Relaxed structures: Zr2Ta3Ge4

Films of Zr2Ta3Ge4 were cut with (010) or (100) faces. Each has the bulk's composition, and bare surfaces. Indices refer to the conventional cell of the ordered crystal (P21/c). The in-plane lattice was held at the bulk's, and all atoms relaxed.

The (100) surface of Zr2Ta3Ge4 (P21/c), 13.0 Å film, relaxed in r2SCAN:
36
Lattice="6.9678 0 0 0 6.8499 0 0 0 25.0071" pbc="T T F"
Ge 3.61 1.121 6.481
Ge 6.841 4.546 6.481
Zr 1.161 2.231 7.279
Zr 2.323 5.655 7.279
Ta 4.734 3.297 7.545
Ta 5.717 6.722 7.545
Ge 0.879 0.152 9.126
Ge 2.605 3.577 9.126
Ge 6.034 1.936 9.246
Ge 4.418 5.361 9.246
Ta 3.475 1.035 9.281
Ta 0.009 4.46 9.281
Ta 1.219 2.207 10.844
Ta 2.265 5.632 10.844
Zr 4.673 3.356 11.248
Zr 5.779 6.781 11.248
Ge 3.243 1.087 11.997
Ge 0.241 4.512 11.997
Ge 6.727 2.048 13.01
Ge 3.725 5.473 13.01
Zr 2.295 3.203 13.759
Zr 1.189 6.628 13.759
Ta 4.703 0.928 14.163
Ta 5.749 4.353 14.163
Ta 6.959 2.1 15.726
Ta 3.493 5.525 15.726
Ge 2.55 1.199 15.762
Ge 0.934 4.624 15.762
Ge 4.363 2.982 15.882
Ge 6.089 6.407 15.882
Ta 2.233 3.263 17.462
Ta 1.251 6.688 17.462
Zr 4.645 0.904 17.728
Zr 5.807 4.329 17.728
Ge 0.126 2.013 18.526
Ge 3.358 5.438 18.526

The (100) surface of Zr2Ta3Ge4 (P21/c), 13.0 Å film, relaxed in PBEsol:
36
Lattice="6.9304 0 0 0 6.8018 0 0 0 25.0071" pbc="T T F"
Ge 3.587 1.124 6.509
Ge 6.809 4.525 6.509
Zr 1.143 2.22 7.318
Zr 2.322 5.621 7.318
Ta 4.721 3.282 7.571
Ta 5.675 6.683 7.571
Ge 0.874 0.149 9.139
Ge 2.591 3.55 9.139
Ta 3.456 1.028 9.291
Ge 5.998 1.924 9.28
Ta 0.009 4.429 9.291
Ge 4.398 5.325 9.28
Ta 1.213 2.191 10.855
Ta 2.252 5.592 10.855
Zr 4.644 3.332 11.259
Zr 5.751 6.733 11.259
Ge 3.23 1.08 11.997
Ge 0.236 4.481 11.997
Ge 6.695 2.033 13.01
Ge 3.701 5.434 13.01
Zr 2.286 3.181 13.748
Zr 1.179 6.582 13.748
Ta 4.678 0.922 14.152
Ta 5.718 4.323 14.152
Ge 2.533 1.189 15.727
Ta 6.921 2.085 15.716
Ge 0.932 4.589 15.727
Ta 3.474 5.486 15.716
Ge 4.339 2.963 15.868
Ge 6.056 6.364 15.868
Ta 2.209 3.231 17.436
Ta 1.256 6.632 17.436
Zr 4.608 0.893 17.689
Zr 5.788 4.293 17.689
Ge 0.121 1.989 18.498
Ge 3.344 5.39 18.498
